Relaxed structures: YCrO4

Superlattices of YCrO4 and LuCrO4 were built with (001) interfaces. Each has n planes of Y and then n of Lu, and n was varied. Each stands free: its atoms and lattice relaxed, so the two kinds of layer share one in-plane lattice. The two pure crystals are given unstrained, in the same structure.

YCrO4 (I41/amd), spin-polarized, relaxed in r2SCAN (VASP):
{"group": "I4_1/amd", "origin": 2, "cell": {"a": 7.129, "c": 6.26}, "sites": [["Cr", "4a", 0, 0.25, 0.875], ["O", "16h", 0, 0.0658, 0.701], ["Y", "4b", 0, 0.25, 0.375]]}

YCrO4 (I41/amd), spin-polarized, relaxed in PBEsol (VASP):
{"group": "I4_1/amd", "origin": 2, "cell": {"a": 7.088, "c": 6.202}, "sites": [["Cr", "4a", 0, 0.25, 0.875], ["O", "16h", 0, 0.0664, 0.7001], ["Y", "4b", 0, 0.25, 0.375]]}

YLuCr2O8 (I-4m2), 1 + 1 superlattice, spin-polarized, relaxed in r2SCAN (VASP):
{"group": "I-4m2", "cell": {"a": 7.08, "c": 6.225}, "sites": [["Cr", "2b", 0, 0, 0.5], ["Cr", "2c", 0, 0.5, 0.25], ["Lu", "2d", 0, 0.5, 0.75], ["O", "8i", 0, 0.1868, 0.6735], ["O", "8i", 0, 0.3162, 0.0732], ["Y", "2a", 0, 0, 0]]}

YLuCr2O8 (I-4m2), 1 + 1 superlattice, spin-polarized, relaxed in PBEsol (VASP):
{"group": "I-4m2", "cell": {"a": 7.043, "c": 6.172}, "sites": [["Cr", "2b", 0, 0, 0.5], ["Cr", "2c", 0, 0.5, 0.25], ["Lu", "2d", 0, 0.5, 0.75], ["O", "8i", 0, 0.1861, 0.6742], ["O", "8i", 0, 0.3166, 0.0728], ["Y", "2a", 0, 0, 0]]}

YLuCr2O8 (Pmma), 2 + 2 superlattice, spin-polarized, relaxed in PBEsol (VASP):
{"group": "Pmma", "cell": {"a": 7.043, "b": 7.041, "c": 6.173}, "sites": [["Cr", "2e", 0.25, 0, 0.623], ["Cr", "2f", 0.25, 0.5, 0.8729], ["Lu", "2f", 0.25, 0.5, 0.3737], ["O", "4i", 0.0659, 0, 0.7989], ["O", "4j", 0.0645, 0.5, 0.6977], ["O", "4k", 0.25, 0.1865, 0.4498], ["O", "4k", 0.25, 0.317, 0.0512], ["Y", "2e", 0.25, 0, 0.1238]]}

LuCrO4 (I41/amd), spin-polarized, relaxed in r2SCAN (VASP):
{"group": "I4_1/amd", "origin": 2, "cell": {"a": 7.029, "c": 6.193}, "sites": [["Cr", "4a", 0, 0.25, 0.875], ["Lu", "4b", 0, 0.25, 0.375], ["O", "16h", 0, 0.0636, 0.6987]]}

LuCrO4 (I41/amd), spin-polarized, relaxed in PBEsol (VASP):
{"group": "I4_1/amd", "origin": 2, "cell": {"a": 6.997, "c": 6.142}, "sites": [["Cr", "4a", 0, 0.25, 0.875], ["Lu", "4b", 0, 0.25, 0.375], ["O", "16h", 0, 0.0641, 0.6984]]}
